Relaxed structures: Co3InN

A uniaxial stress strained Co3InN along [111]. Positive strain is tensile. The atoms and the rest of the lattice relaxed, so that the only stress is the imposed one.

Co3InN (Pm-3m), -2% uniaxial strain along [111], spin-polarized, relaxed in PBE (GPAW):
{"group": "R-3m", "cell": {"a": 5.483, "c": 6.54}, "sites": [["Co", "9e", 0, 0.5, 0], ["In", "3a", 0, 0, 0], ["N", "3b", 0, 0, 0.5]]}

Co3InN (Pm-3m), -1% uniaxial strain along [111], spin-polarized, relaxed in PBE (GPAW):
{"group": "R-3m", "cell": {"a": 5.466, "c": 6.606}, "sites": [["Co", "9e", 0, 0.5, 0], ["In", "3a", 0, 0, 0], ["N", "3b", 0, 0, 0.5]]}

Co3InN (Pm-3m), +1% uniaxial strain along [111], spin-polarized, relaxed in PBE (GPAW):
{"group": "R-3m", "cell": {"a": 5.433, "c": 6.74}, "sites": [["Co", "9e", 0, 0.5, 0], ["In", "3a", 0, 0, 0], ["N", "3b", 0, 0, 0.5]]}

Co3InN (Pm-3m), +2% uniaxial strain along [111], spin-polarized, relaxed in PBE (GPAW):
{"group": "R-3m", "cell": {"a": 5.417, "c": 6.807}, "sites": [["Co", "9e", 0, 0.5, 0], ["In", "3a", 0, 0, 0], ["N", "3b", 0, 0, 0.5]]}

Co3InN (Pm-3m), +2% uniaxial strain along [111], other dimensions held, spin-polarized, relaxed in PBE (GPAW):
{"group": "R-3m", "cell": {"a": 5.449, "c": 6.807}, "sites": [["Co", "9e", 0, 0.5, 0], ["In", "3a", 0, 0, 0], ["N", "3b", 0, 0, 0.5]]}
